Relaxed structures: Nb3Ru

In Nb3Ru, one Nb atom in 24 (next to 8 Nb) was replaced by Sc, Ti or Mo. All runs used one cell of 32 atoms, in which the atoms and the lattice relaxed.

Nb3Ru (P4/mmm), relaxed in r2SCAN+D3(BJ):
{"group": "P4/mmm", "cell": {"a": 4.536, "c": 3.199}, "sites": [["Nb", "1a", 0, 0, 0], ["Nb", "2e", 0, 0.5, 0.5], ["Ru", "1c", 0.5, 0.5, 0]]}

Nb3Ru (P4/mmm), relaxed in HSE06:
{"group": "P4/mmm", "cell": {"a": 4.541, "c": 3.195}, "sites": [["Nb", "1a", 0, 0, 0], ["Nb", "2e", 0, 0.5, 0.5], ["Ru", "1c", 0.5, 0.5, 0]]}

Sc substituting for Nb (next to 8 Nb) in Nb3Ru (P4/mmm), 1 in 24, relaxed in r2SCAN:
{"group": "I4/mmm", "cell": {"a": 9.123, "c": 12.89}, "sites": [["Nb", "2b", 0, 0, 0.5], ["Nb", "4c", 0, 0.5, 0], ["Nb", "4d", 0, 0.5, 0.25], ["Nb", "4e", 0, 0, 0.2482], ["Nb", "16n", 0, 0.2493, 0.3756], ["Nb", "16n", 0, 0.2538, 0.1266], ["Ru", "8f", 0.25, 0.25, 0.25], ["Ru", "8h", 0.2486, 0.2486, 0], ["Sc", "2a", 0, 0, 0]]}

Sc substituting for Nb (next to 8 Nb) in Nb3Ru (P4/mmm), 1 in 24, relaxed in PBEsol:
{"group": "I4/mmm", "cell": {"a": 9.052, "c": 12.787}, "sites": [["Nb", "2b", 0, 0, 0.5], ["Nb", "4c", 0, 0.5, 0], ["Nb", "4d", 0, 0.5, 0.25], ["Nb", "4e", 0, 0, 0.2485], ["Nb", "16n", 0, 0.2494, 0.3755], ["Nb", "16n", 0, 0.2535, 0.1265], ["Ru", "8f", 0.25, 0.25, 0.25], ["Ru", "8h", 0.2488, 0.2488, 0], ["Sc", "2a", 0, 0, 0]]}

Sc substituting for Nb (next to 8 Nb) in Nb3Ru (P4/mmm), 1 in 24, relaxed in r2SCAN+D3(BJ):
{"group": "I4/mmm", "cell": {"a": 9.077, "c": 12.821}, "sites": [["Nb", "2b", 0, 0, 0.5], ["Nb", "4c", 0, 0.5, 0], ["Nb", "4d", 0, 0.5, 0.25], ["Nb", "4e", 0, 0, 0.2483], ["Nb", "16n", 0, 0.2493, 0.3755], ["Nb", "16n", 0, 0.2536, 0.1265], ["Ru", "8f", 0.25, 0.25, 0.25], ["Ru", "8h", 0.2486, 0.2486, 0], ["Sc", "2a", 0, 0, 0]]}

Sc substituting for Nb (next to 8 Nb) in Nb3Ru (P4/mmm), 1 in 24, relaxed in HSE06:
{"group": "I4/mmm", "cell": {"a": 9.087, "c": 12.819}, "sites": [["Nb", "2b", 0, 0, 0.5], ["Nb", "4c", 0, 0.5, 0], ["Nb", "4d", 0, 0.5, 0.25], ["Nb", "4e", 0, 0, 0.2478], ["Nb", "16n", 0, 0.2492, 0.3756], ["Nb", "16n", 0, 0.2543, 0.1268], ["Ru", "8f", 0.25, 0.25, 0.25], ["Ru", "8h", 0.2486, 0.2486, 0], ["Sc", "2a", 0, 0, 0]]}

Ti substituting for Nb (next to 8 Nb) in Nb3Ru (P4/mmm), 1 in 24, relaxed in r2SCAN:
{"group": "I4/mmm", "cell": {"a": 9.106, "c": 12.85}, "sites": [["Nb", "2b", 0, 0, 0.5], ["Nb", "4c", 0, 0.5, 0], ["Nb", "4d", 0, 0.5, 0.25], ["Nb", "4e", 0, 0, 0.2483], ["Nb", "16n", 0, 0.2498, 0.3751], ["Nb", "16n", 0, 0.2506, 0.125], ["Ru", "8f", 0.25, 0.25, 0.25], ["Ru", "8h", 0.2486, 0.2486, 0], ["Ti", "2a", 0, 0, 0]]}

Ti substituting for Nb (next to 8 Nb) in Nb3Ru (P4/mmm), 1 in 24, relaxed in PBEsol:
{"group": "I4/mmm", "cell": {"a": 9.035, "c": 12.755}, "sites": [["Nb", "2b", 0, 0, 0.5], ["Nb", "4c", 0, 0.5, 0], ["Nb", "4d", 0, 0.5, 0.25], ["Nb", "4e", 0, 0, 0.2485], ["Nb", "16n", 0, 0.2498, 0.3751], ["Nb", "16n", 0, 0.2503, 0.1249], ["Ru", "8f", 0.25, 0.25, 0.25], ["Ru", "8h", 0.2487, 0.2487, 0], ["Ti", "2a", 0, 0, 0]]}

Ti substituting for Nb (next to 8 Nb) in Nb3Ru (P4/mmm), 1 in 24, relaxed in r2SCAN+D3(BJ):
{"group": "I4/mmm", "cell": {"a": 9.06, "c": 12.783}, "sites": [["Nb", "2b", 0, 0, 0.5], ["Nb", "4c", 0, 0.5, 0], ["Nb", "4d", 0, 0.5, 0.25], ["Nb", "4e", 0, 0, 0.2483], ["Nb", "16n", 0, 0.2498, 0.3751], ["Nb", "16n", 0, 0.2505, 0.1249], ["Ru", "8f", 0.25, 0.25, 0.25], ["Ru", "8h", 0.2486, 0.2486, 0], ["Ti", "2a", 0, 0, 0]]}

Ti substituting for Nb (next to 8 Nb) in Nb3Ru (P4/mmm), 1 in 24, relaxed in HSE06:
{"group": "I4/mmm", "cell": {"a": 9.069, "c": 12.772}, "sites": [["Nb", "2b", 0, 0, 0.5], ["Nb", "4c", 0, 0.5, 0], ["Nb", "4d", 0, 0.5, 0.25], ["Nb", "4e", 0, 0, 0.2479], ["Nb", "16n", 0, 0.2498, 0.3752], ["Nb", "16n", 0, 0.2508, 0.125], ["Ru", "8f", 0.25, 0.25, 0.25], ["Ru", "8h", 0.2487, 0.2487, 0], ["Ti", "2a", 0, 0, 0]]}

Mo substituting for Nb (next to 8 Nb) in Nb3Ru (P4/mmm), 1 in 24, relaxed in r2SCAN:
{"group": "I4/mmm", "cell": {"a": 9.105, "c": 12.846}, "sites": [["Mo", "2a", 0, 0, 0], ["Nb", "2b", 0, 0, 0.5], ["Nb", "4c", 0, 0.5, 0], ["Nb", "4d", 0, 0.5, 0.25], ["Nb", "4e", 0, 0, 0.2498], ["Nb", "16n", 0, 0.2479, 0.124], ["Nb", "16n", 0, 0.2506, 0.3745], ["Ru", "8f", 0.25, 0.25, 0.25], ["Ru", "8h", 0.2494, 0.2494, 0]]}

Mo substituting for Nb (next to 8 Nb) in Nb3Ru (P4/mmm), 1 in 24, relaxed in PBEsol:
{"group": "I4/mmm", "cell": {"a": 9.034, "c": 12.754}, "sites": [["Mo", "2a", 0, 0, 0], ["Nb", "2b", 0, 0, 0.5], ["Nb", "4c", 0, 0.5, 0], ["Nb", "4d", 0, 0.5, 0.25], ["Nb", "4e", 0, 0, 0.2496], ["Nb", "16n", 0, 0.2481, 0.1241], ["Nb", "16n", 0, 0.2505, 0.3746], ["Ru", "8f", 0.25, 0.25, 0.25], ["Ru", "8h", 0.2495, 0.2495, 0]]}

Mo substituting for Nb (next to 8 Nb) in Nb3Ru (P4/mmm), 1 in 24, relaxed in r2SCAN+D3(BJ):
{"group": "I4/mmm", "cell": {"a": 9.059, "c": 12.781}, "sites": [["Mo", "2a", 0, 0, 0], ["Nb", "2b", 0, 0, 0.5], ["Nb", "4c", 0, 0.5, 0], ["Nb", "4d", 0, 0.5, 0.25], ["Nb", "4e", 0, 0, 0.2498], ["Nb", "16n", 0, 0.248, 0.1241], ["Nb", "16n", 0, 0.2506, 0.3746], ["Ru", "8f", 0.25, 0.25, 0.25], ["Ru", "8h", 0.2495, 0.2495, 0]]}

Mo substituting for Nb (next to 8 Nb) in Nb3Ru (P4/mmm), 1 in 24, relaxed in HSE06:
{"group": "I4/mmm", "cell": {"a": 9.068, "c": 12.768}, "sites": [["Mo", "2a", 0, 0, 0], ["Nb", "2b", 0, 0, 0.5], ["Nb", "4c", 0, 0.5, 0], ["Nb", "4d", 0, 0.5, 0.25], ["Nb", "4e", 0, 0, 0.2499], ["Nb", "16n", 0, 0.2478, 0.124], ["Nb", "16n", 0, 0.2507, 0.3745], ["Ru", "8f", 0.25, 0.25, 0.25], ["Ru", "8h", 0.2493, 0.2493, 0]]}
